Relaxed structures: AgInTeSe

The Se and Te atoms of AgInTeSe were arranged in different patterns on the sites that they share. All patterns used one cell of 16 atoms with 8 of these sites, and the atoms and the lattice relaxed.

AgInTeSe (C2), relaxed in HSE06 (VASP):
{"group": "C2", "cell": {"a": 8.989, "b": 12.332, "c": 6.301, "beta": 134.49}, "sites": [["Ag", "2a", 0, 0.9876, 0], ["Ag", "2b", 0, 0.7617, 0.5], ["In", "2a", 0, 0.4944, 0], ["In", "2b", 0, 0.256, 0.5], ["Se", "4c", 0.2346, 0.3751, 0.4844], ["Te", "4c", 0.2497, 0.1251, 0.0056]]}

AgInTeSe (C2), relaxed in PBEsol (VASP):
{"group": "C2", "cell": {"a": 8.85, "b": 12.288, "c": 6.224, "beta": 134.67}, "sites": [["Ag", "2a", 0, 0.9872, 0], ["Ag", "2b", 0, 0.7629, 0.5], ["In", "2a", 0, 0.4944, 0], ["In", "2b", 0, 0.2556, 0.5], ["Se", "4c", 0.245, 0.375, 0.495], ["Te", "4c", 0.2499, 0.125, 0.0147]]}

AgInTeSe (C2), relaxed in r2SCAN (VASP):
{"group": "C2", "cell": {"a": 8.971, "b": 12.313, "c": 6.29, "beta": 134.5}, "sites": [["Ag", "2a", 0, 0.9868, 0], ["Ag", "2b", 0, 0.7634, 0.5], ["In", "2a", 0, 0.4944, 0], ["In", "2b", 0, 0.2554, 0.5], ["Se", "4c", 0.2374, 0.375, 0.4874], ["Te", "4c", 0.25, 0.625, 0.9904]]}

AgInTeSe (Cc), P1 order with 67% unlike pairs, relaxed in HSE06 (VASP):
{"group": "Cc", "cell": {"a": 8.972, "b": 8.981, "c": 7.569, "beta": 125.32}, "sites": [["Ag", "4a", 0.1348, 0.1369, 0.4993], ["In", "4a", 0.1157, 0.3837, 0.0003], ["Se", "4a", 0.0016, 0.3805, 0.25], ["Te", "4a", 0.4979, 0.3757, 0.2504]]}

AgInTeSe (Cc), P1 order with 67% unlike pairs, relaxed in PBEsol (VASP):
{"group": "Cc", "cell": {"a": 8.838, "b": 8.842, "c": 7.523, "beta": 125.12}, "sites": [["Ag", "4a", 0.1145, 0.1368, 0.5007], ["In", "4a", 0.135, 0.3838, 0.9994], ["Se", "4a", 0.2528, 0.3753, 0.7496], ["Te", "4a", 0.2477, 0.1203, 0.2503]]}

AgInTeSe (Cc), P1 order with 67% unlike pairs, relaxed in r2SCAN (VASP):
{"group": "Cc", "cell": {"a": 8.947, "b": 8.955, "c": 7.569, "beta": 125.26}, "sites": [["Ag", "4a", 0.1148, 0.1372, 0.5007], ["In", "4a", 0.1347, 0.3837, 0.9995], ["Se", "4a", 0.2499, 0.379, 0.7499], ["Te", "4a", 0.2506, 0.1228, 0.2499]]}

AgInTeSe (P1), P1 order with 58% unlike pairs, relaxed in PBEsol (VASP):
16
Lattice="-3.1209 3.1009 6.1346 3.1507 -3.1287 6.1642 6.2786 6.2367 0.0008" pbc="T T T"
Ag -0.029 0.045 0.199
Ag 0.096 3.036 3.032
In 3.055 -0.021 3.108
Se 1.555 1.518 4.608
Te 4.721 4.62 4.601
Ag 3.162 2.932 6.117
In 0.056 0.038 6.19
In 6.23 0.046 6.187
Se -1.509 1.582 7.647
Se 1.549 -1.517 7.727
Se 4.705 1.531 7.716
Te 1.637 4.625 7.657
In 6.271 3.119 9.138
Ag 3.239 6.303 9.089
Te 1.577 1.428 10.769
Te 4.746 4.783 10.776

AgInTeSe (P1), P1 order with 58% unlike pairs, relaxed in r2SCAN (VASP):
16
Lattice="-3.1632 3.133 6.1474 3.2033 -3.1706 6.1868 6.3706 6.3077 0.0011" pbc="T T T"
Ag -0.032 0.04 0.211
Ag 0.107 3.076 3.045
In 3.106 -0.04 3.119
Se 1.584 1.482 4.619
Te 4.792 4.709 4.606
Ag 3.213 2.962 6.129
In 0.062 0.028 6.204
In 6.332 0.043 6.213
Se -1.482 1.586 7.663
Se 4.828 1.554 7.742
Te 1.625 4.67 7.677
Se 7.905 4.773 7.75
Ag 3.285 6.366 9.104
In 6.371 3.16 9.169
Te 1.606 1.468 10.81
Te 4.817 4.806 10.807

AgInTeSe (Pc), P1 order with 50% unlike pairs, relaxed in PBEsol (VASP):
{"group": "Pc", "cell": {"a": 7.578, "b": 8.849, "c": 7.579, "beta": 108.64}, "sites": [["Ag", "2a", 0.0253, 0.3719, 0.5114], ["Ag", "2a", 0.4775, 0.1226, 0.488], ["In", "2a", 0.0077, 0.1262, 0.0009], ["In", "2a", 0.4903, 0.3754, 0.9998], ["Se", "2a", 0.3726, 0.1265, 0.1207], ["Se", "2a", 0.3841, 0.3748, 0.6304], ["Te", "2a", 0.8622, 0.1298, 0.6152], ["Te", "2a", 0.8804, 0.3825, 0.1335]]}

AgInTeSe (Pc), P1 order with 50% unlike pairs, relaxed in r2SCAN (VASP):
{"group": "Pc", "cell": {"a": 7.621, "b": 8.967, "c": 7.638, "beta": 108.14}, "sites": [["Ag", "2a", 0.0254, 0.3713, 0.5108], ["Ag", "2a", 0.4774, 0.1224, 0.4878], ["In", "2a", 0.007, 0.1273, 0.0001], ["In", "2a", 0.4907, 0.3766, 0.0008], ["Se", "2a", 0.3692, 0.1309, 0.1169], ["Se", "2a", 0.3869, 0.3783, 0.6351], ["Te", "2a", 0.8655, 0.1268, 0.6175], ["Te", "2a", 0.878, 0.3807, 0.131]]}
